Monoclinic AgGaAsBr from first principles

The starting structure is that of AgGaS2 (Cc), with S replaced by equal parts of As and Br in one ordered arrangement.

Method
Structure relaxed by PBEsol in the program GPAW. Relaxed separately: the machine-learned potential SevenNet-0.

Computing times, on virtual CPUs of a shared server
Method | k-points | One run
PBEsol (GPAW) | 8×8×7 | 1.8 min on 8 CPUs
SevenNet-0 | n/a | under 1 s on 1 CPU
One run is the wall time to compute the 8-atom cell from scratch, at fixed geometry with those k-points, plus any analysis of its bands, orbitals and charges, which differs between methods.

The density of states is a broadened average over interpolated bands, and can be 20% or more from the value at the Fermi level itself. The orbitals' densities at the program's own Fermi level add up to more than the PBEsol density of states. Two such values in three are over 10% too low, and some by half. The formation energy's elemental references include the Br2 molecule.

Structure
The crystal is monoclinic (Cc). Its primitive cell in fractional coordinates:
a, b, c = 6.005, 6.005, 7.373 Å; α, β, γ = 116.84°, 116.84°, 87.69°
Ga 0.292 0.6323 0.9748
Ga 0.6323 0.292 0.4748
As 0.2181 0.019 0.2215
As 0.019 0.2181 0.7215
Br 0.528 0.6933 0.7569
Br 0.6933 0.528 0.2569
Ag 0.9178 0.2435 0.0219
Ag 0.2435 0.9178 0.5219

Stability
At 0 K, SevenNet-0 finds a vibration that is very soft or unstable.

Properties
Method | Formation energy (eV/atom) | Volume per atom (Å³) | Density of states at E_F (states/eV per atom)
PBEsol | −0.219 | 25.90 | 0.01
SevenNet-0 | −0.294 | 27.78 | n/a

It has no band gap in PBEsol.